Relaxed structures: KFeCl4

Films of KFeCl4 with (001) faces were cut to different thicknesses. Each has the bulk's composition, and bare surfaces. The in-plane lattice was held at the bulk's, and all atoms relaxed.

KFeCl4 (P21/c), spin-polarized, relaxed in HSE06:
{"group": "P2_1/c", "cell": {"a": 7.373, "b": 10.276, "c": 12.406, "beta": 126.45}, "sites": [["Cl", "4e", 0.2018, 0.532, 0.1933], ["Cl", "4e", 0.2398, 0.168, 0.0584], ["Cl", "4e", 0.3171, 0.5389, 0.8079], ["Cl", "4e", 0.3756, 0.6747, 0.5581], ["Fe", "4e", 0.4307, 0.5034, 0.681], ["K", "4e", 0.0687, 0.2469, 0.2517]]}

KFeCl4 (P21/c), spin-polarized, relaxed in PBEsol:
{"group": "P2_1/c", "cell": {"a": 7.211, "b": 9.944, "c": 12.089, "beta": 126.6}, "sites": [["Cl", "4e", 0.1961, 0.5357, 0.1887], ["Cl", "4e", 0.235, 0.1709, 0.0568], ["Cl", "4e", 0.3206, 0.5432, 0.8127], ["Cl", "4e", 0.3769, 0.6785, 0.5567], ["Fe", "4e", 0.4319, 0.5037, 0.6823], ["K", "4e", 0.0739, 0.2465, 0.2518]]}

KFeCl4 (P21/c), spin-polarized, relaxed in r2SCAN:
{"group": "P2_1/c", "cell": {"a": 7.319, "b": 9.925, "c": 12.169, "beta": 126.94}, "sites": [["Cl", "4e", 0.1971, 0.0449, 0.1875], ["Cl", "4e", 0.2309, 0.6787, 0.0555], ["Cl", "4e", 0.3198, 0.0382, 0.8112], ["Cl", "4e", 0.3817, 0.1719, 0.5556], ["Fe", "4e", 0.4325, 0.5033, 0.1822], ["K", "4e", 0.069, 0.7469, 0.7482]]}

The (001) surface of KFeCl4 (P21/c), 4.9 Å film, spin-polarized, relaxed in HSE06:
12
Lattice="7.3751 0 0 0 10.2765 0 0 0 16.7505" pbc="T T F"
Cl 0.57 0.245 6.444
Cl 6.808 3.711 6.447
Fe 0.002 1.977 7.658
Cl 5.579 7.547 7.85
Cl 1.801 6.681 7.85
K 4.305 4.546 8.377
K 3.074 9.684 8.373
Cl 5.579 1.543 8.9
Cl 1.8 2.409 8.901
Fe 0.003 7.115 9.093
Cl 6.809 5.383 10.307
Cl 0.571 8.849 10.304

The (001) surface of KFeCl4 (P21/c), 4.9 Å film, spin-polarized, relaxed in PBEsol:
12
Lattice="7.2115 0 0 0 9.9444 0 0 0 16.7505" pbc="T T F"
Cl 0.537 0.196 6.48
Cl 6.674 3.633 6.486
Fe 0.001 1.913 7.695
Cl 1.778 6.451 7.816
Cl 5.44 7.316 7.818
K 4.221 4.399 8.381
K 2.995 9.371 8.369
Cl 5.438 1.479 8.934
Cl 1.776 2.344 8.933
Fe 0.004 6.885 9.056
Cl 6.679 5.169 10.271
Cl 0.542 8.605 10.265

The (001) surface of KFeCl4 (P21/c), 4.9 Å film, spin-polarized, relaxed in r2SCAN:
12
Lattice="7.3201 0 0 0 9.9244 0 0 0 16.7505" pbc="T T F"
Cl 0.554 0.182 6.504
Cl 6.768 3.637 6.505
Fe 0.001 1.909 7.729
Cl 1.799 6.434 7.782
Cl 5.526 7.308 7.784
K 4.25 4.391 8.377
K 3.074 9.353 8.373
Cl 5.526 1.472 8.969
Cl 1.799 2.346 8.967
Fe 0.003 6.871 9.022
Cl 6.771 5.144 10.246
Cl 0.557 8.599 10.245

The (001) surface of KFeCl4 (P21/c), 9.7 Å film, spin-polarized, relaxed in HSE06:
24
Lattice="7.3751 0 0 0 10.2765 0 0 0 21.6033" pbc="T T F"
Cl 0.585 0.255 6.38
Cl 6.779 3.732 6.386
Fe 7.373 1.993 7.571
Cl 1.799 6.767 7.688
Cl 5.579 7.493 7.694
K 4.243 4.541 8.433
K 3.135 9.722 8.407
Cl 5.597 1.549 8.842
Cl 1.781 2.434 8.834
Fe 0.004 7.132 8.921
Cl 6.894 5.386 10.181
Cl 0.493 8.881 10.175
Cl 3.201 5.428 11.429
Cl 4.176 8.923 11.423
Fe 3.69 7.177 12.682
Cl 1.913 1.599 12.77
Cl 5.472 2.484 12.761
K 0.56 4.587 13.196
K 6.826 9.768 13.17
Cl 5.49 6.816 13.909
Cl 1.895 7.542 13.915
Fe 3.696 2.04 14.033
Cl 4.29 0.301 15.217
Cl 3.109 3.778 15.223

The (001) surface of KFeCl4 (P21/c), 9.7 Å film, spin-polarized, relaxed in PBEsol:
24
Lattice="7.2115 0 0 0 9.9444 0 0 0 21.6033" pbc="T T F"
Cl 0.552 0.201 6.496
Cl 6.648 3.648 6.5
Fe 7.209 1.924 7.691
Cl 1.769 6.514 7.73
Cl 5.443 7.277 7.741
K 3.046 9.4 8.442
K 4.166 4.393 8.464
Cl 1.758 2.362 8.947
Cl 5.455 1.483 8.954
Fe 0.004 6.895 8.969
Cl 6.732 5.166 10.215
Cl 0.494 8.62 10.217
Cl 3.119 5.227 11.386
Cl 4.092 8.681 11.389
Cl 5.368 2.419 12.649
Fe 3.608 6.952 12.634
Cl 1.854 1.541 12.657
K 6.658 9.454 13.139
K 0.567 4.447 13.161
Fe 3.614 1.978 13.912
Cl 5.381 6.57 13.862
Cl 1.843 7.333 13.873
Cl 4.176 0.255 15.103
Cl 3.06 3.702 15.108

The (001) surface of KFeCl4 (P21/c), 9.7 Å film, spin-polarized, relaxed in r2SCAN:
24
Lattice="7.3201 0 0 0 9.9244 0 0 0 21.6033" pbc="T T F"
Cl 0.572 0.188 6.491
Cl 6.74 3.657 6.495
Fe -0.001 1.923 7.694
Cl 1.785 6.482 7.731
Cl 5.536 7.287 7.741
K 3.109 9.382 8.429
K 4.213 4.39 8.452
Cl 5.548 1.473 8.96
Cl 1.777 2.371 8.952
Fe 0.004 6.885 8.972
Cl 6.797 5.157 10.233
Cl 0.537 8.612 10.233
Cl 3.129 5.207 11.37
Cl 4.19 8.662 11.371
Cl 5.439 2.422 12.643
Fe 3.662 6.934 12.632
Cl 1.889 1.523 12.651
K 0.557 4.437 13.174
K 6.773 9.429 13.152
Fe 3.667 1.972 13.91
Cl 5.451 6.532 13.862
Cl 1.881 7.337 13.872
Cl 4.247 0.237 15.109
Cl 3.095 3.706 15.112

The (001) surface of KFeCl4 (P21/c), 14.6 Å film, spin-polarized, relaxed in HSE06:
36
Lattice="7.3751 0 0 0 10.2765 0 0 0 26.4561" pbc="T T F"
Cl 0.585 0.251 6.299
Cl 6.782 3.735 6.305
Fe 7.374 1.992 7.485
Cl 1.796 6.765 7.657
Cl 5.584 7.492 7.662
K 3.126 9.721 8.339
K 4.253 4.54 8.361
Cl 1.782 2.433 8.748
Cl 5.597 1.548 8.754
Fe 0.004 7.13 8.896
Cl 0.497 8.88 10.147
Cl 6.89 5.384 10.153
Cl 4.191 8.92 11.349
Cl 3.185 5.405 11.355
Cl 1.912 1.662 12.622
Cl 5.471 2.393 12.617
Fe 3.69 7.164 12.581
K 0.49 4.594 13.24
K 6.894 9.732 13.216
Cl 5.472 6.801 13.834
Cl 1.913 7.531 13.84
Fe 3.694 2.026 13.875
Cl 4.199 0.267 15.101
Cl 3.193 3.782 15.107
Cl 0.494 0.245 16.303
Cl 6.887 3.742 16.309
Fe 0.005 1.992 17.56
Cl 1.787 6.686 17.702
Cl 5.602 7.571 17.709
K 4.258 4.583 18.117
K 3.131 9.678 18.096
Cl 5.588 1.626 18.799
Cl 1.8 2.354 18.794
Fe 0.01 7.13 18.971
Cl 6.799 5.39 20.157
Cl 0.602 8.873 20.151

The (001) surface of KFeCl4 (P21/c), 14.6 Å film, spin-polarized, relaxed in PBEsol:
36
Lattice="7.2115 0 0 0 9.9444 0 0 0 26.4561" pbc="T T F"
Cl 0.557 0.2 6.483
Cl 6.648 3.649 6.486
Fe -0.001 1.924 7.675
Cl 1.765 6.511 7.754
Cl 5.447 7.282 7.765
K 3.039 9.399 8.443
K 4.173 4.394 8.457
Cl 5.456 1.48 8.935
Cl 1.758 2.366 8.931
Fe 0.004 6.894 8.998
Cl 6.725 5.165 10.24
Cl 0.499 8.619 10.244
Cl 3.097 5.209 11.377
Cl 4.113 8.68 11.383
Cl 1.858 1.579 12.604
Cl 5.359 2.357 12.593
Fe 3.608 6.941 12.603
K 0.516 4.453 13.237
K 6.705 9.425 13.219
Fe 3.612 1.969 13.854
Cl 5.362 6.551 13.852
Cl 1.861 7.329 13.863
Cl 4.124 0.236 15.079
Cl 3.107 3.708 15.073
Cl 0.495 0.192 16.216
Cl 6.721 3.647 16.212
Fe 0.005 1.922 17.458
Cl 1.764 6.453 17.521
Cl 5.462 7.338 17.525
K 4.181 4.427 18.013
K 3.047 9.366 17.999
Cl 5.455 1.538 18.702
Cl 1.773 2.309 18.691
Fe 0.009 6.897 18.782
Cl 6.663 5.172 19.973
Cl 0.572 8.621 19.97

The (001) surface of KFeCl4 (P21/c), 14.6 Å film, spin-polarized, relaxed in r2SCAN:
36
Lattice="7.3201 0 0 0 9.9244 0 0 0 26.4561" pbc="T T F"
Cl 0.575 0.186 6.477
Cl 6.741 3.659 6.48
Fe 0 1.922 7.676
Cl 1.782 6.479 7.748
Cl 5.54 7.29 7.756
K 4.219 4.39 8.439
K 3.104 9.38 8.424
Cl 5.547 1.471 8.94
Cl 1.777 2.373 8.935
Fe 0.004 6.884 8.992
Cl 6.79 5.155 10.25
Cl 0.541 8.612 10.25
Cl 3.111 5.185 11.358
Cl 4.21 8.66 11.359
Cl 1.898 1.548 12.608
Cl 5.428 2.371 12.599
Fe 3.663 6.921 12.595
K 0.516 4.439 13.238
K 6.813 9.401 13.218
Cl 5.431 6.51 13.848
Fe 3.666 1.959 13.861
Cl 1.901 7.333 13.857
Cl 4.218 0.223 15.098
Cl 3.119 3.698 15.097
Cl 0.539 0.193 16.206
Cl 6.788 3.65 16.206
Fe 0.005 1.922 17.464
Cl 1.782 6.433 17.516
Cl 5.552 7.335 17.521
K 4.225 4.418 18.032
K 3.11 9.352 18.017
Cl 5.547 1.516 18.708
Cl 1.789 2.328 18.701
Fe 0.009 6.885 18.78
Cl 6.754 5.148 19.979
Cl 0.588 8.621 19.976
